Relaxed structures: Ba2Au3Ga4Ge

In Ba2Au3Ga4Ge, one Ga atom in 12 (site 2 of 3) was replaced by Si or Cd. All runs used one cell of 30 atoms, in which the atoms and the lattice relaxed.

Ba2Au3Ga4Ge (C222), relaxed in r2SCAN:
{"group": "C222", "cell": {"a": 6.523, "b": 6.552, "c": 10.652}, "sites": [["Au", "2a", 0, 0, 0], ["Au", "4k", 0.25, 0.25, 0.6228], ["Ba", "4k", 0.25, 0.25, 0.249], ["Ga", "2c", 0, 0.5, 0.5], ["Ga", "2d", 0, 0, 0.5], ["Ga", "4k", 0.25, 0.25, 0.871], ["Ge", "2b", 0, 0.5, 0]]}

Ba2Au3Ga4Ge (C222), relaxed in PBEsol:
{"group": "C222", "cell": {"a": 6.454, "b": 6.488, "c": 10.551}, "sites": [["Au", "2a", 0, 0, 0], ["Au", "4k", 0.25, 0.25, 0.6236], ["Ba", "4k", 0.25, 0.25, 0.249], ["Ga", "2c", 0, 0.5, 0.5], ["Ga", "2d", 0, 0, 0.5], ["Ga", "4k", 0.25, 0.25, 0.8699], ["Ge", "2b", 0, 0.5, 0]]}

Si substituting for Ga (site 2 of 3) in Ba2Au3Ga4Ge (C222), 1 in 12, relaxed in r2SCAN:
{"group": "C222", "cell": {"a": 6.502, "b": 19.635, "c": 10.635}, "sites": [["Au", "2a", 0, 0, 0], ["Au", "4g", 0, 0.3315, 0], ["Au", "4k", 0.25, 0.25, 0.3804], ["Au", "8l", 0.2422, 0.0805, 0.6207], ["Ba", "4k", 0.25, 0.25, 0.7479], ["Ba", "8l", 0.2493, 0.0828, 0.249], ["Ga", "2c", 0, 0.5, 0.5], ["Ga", "4h", 0, 0.1668, 0.5], ["Ga", "4h", 0, 0.3366, 0.5], ["Ga", "4k", 0.25, 0.25, 0.1318], ["Ga", "8l", 0.2478, 0.4157, 0.8707], ["Ge", "2b", 0, 0.5, 0], ["Ge", "4g", 0, 0.1676, 0], ["Si", "2d", 0, 0, 0.5]]}

Si substituting for Ga (site 2 of 3) in Ba2Au3Ga4Ge (C222), 1 in 12, relaxed in PBEsol:
{"group": "C222", "cell": {"a": 6.436, "b": 19.43, "c": 10.536}, "sites": [["Au", "2a", 0, 0, 0], ["Au", "4g", 0, 0.3315, 0], ["Au", "4k", 0.25, 0.25, 0.3798], ["Au", "8l", 0.2416, 0.0803, 0.6218], ["Ba", "4k", 0.25, 0.25, 0.7476], ["Ba", "8l", 0.2496, 0.0828, 0.249], ["Ga", "2c", 0, 0.5, 0.5], ["Ga", "4h", 0, 0.1666, 0.5], ["Ga", "4h", 0, 0.3367, 0.5], ["Ga", "4k", 0.25, 0.25, 0.1333], ["Ga", "8l", 0.2477, 0.4156, 0.8695], ["Ge", "2b", 0, 0.5, 0], ["Ge", "4g", 0, 0.1677, 0], ["Si", "2d", 0, 0, 0.5]]}

Cd substituting for Ga (site 2 of 3) in Ba2Au3Ga4Ge (C222), 1 in 12, relaxed in r2SCAN:
{"group": "C222", "cell": {"a": 6.554, "b": 19.864, "c": 10.6}, "sites": [["Au", "2a", 0, 0, 0], ["Au", "4g", 0, 0.3363, 0], ["Au", "4k", 0.25, 0.25, 0.3716], ["Au", "8l", 0.2368, 0.4112, 0.6237], ["Ba", "4k", 0.25, 0.25, 0.7575], ["Ba", "8l", 0.249, 0.4154, 0.2493], ["Cd", "2d", 0, 0, 0.5], ["Ga", "2c", 0, 0.5, 0.5], ["Ga", "4h", 0, 0.1685, 0.5], ["Ga", "4h", 0, 0.3269, 0.5], ["Ga", "4k", 0.25, 0.25, 0.1235], ["Ga", "8l", 0.2469, 0.0813, 0.8704], ["Ge", "2b", 0, 0.5, 0], ["Ge", "4g", 0, 0.1646, 0]]}

Cd substituting for Ga (site 2 of 3) in Ba2Au3Ga4Ge (C222), 1 in 12, relaxed in PBEsol:
{"group": "C222", "cell": {"a": 6.484, "b": 19.658, "c": 10.504}, "sites": [["Au", "2a", 0, 0, 0], ["Au", "4g", 0, 0.336, 0], ["Au", "4k", 0.25, 0.25, 0.3712], ["Au", "8l", 0.2367, 0.4114, 0.6243], ["Ba", "4k", 0.25, 0.25, 0.7572], ["Ba", "8l", 0.2495, 0.4155, 0.2493], ["Cd", "2d", 0, 0, 0.5], ["Ga", "2c", 0, 0.5, 0.5], ["Ga", "4h", 0, 0.1681, 0.5], ["Ga", "4h", 0, 0.3273, 0.5], ["Ga", "4k", 0.25, 0.25, 0.1245], ["Ga", "8l", 0.2476, 0.0814, 0.8694], ["Ge", "2b", 0, 0.5, 0], ["Ge", "4g", 0, 0.1645, 0]]}
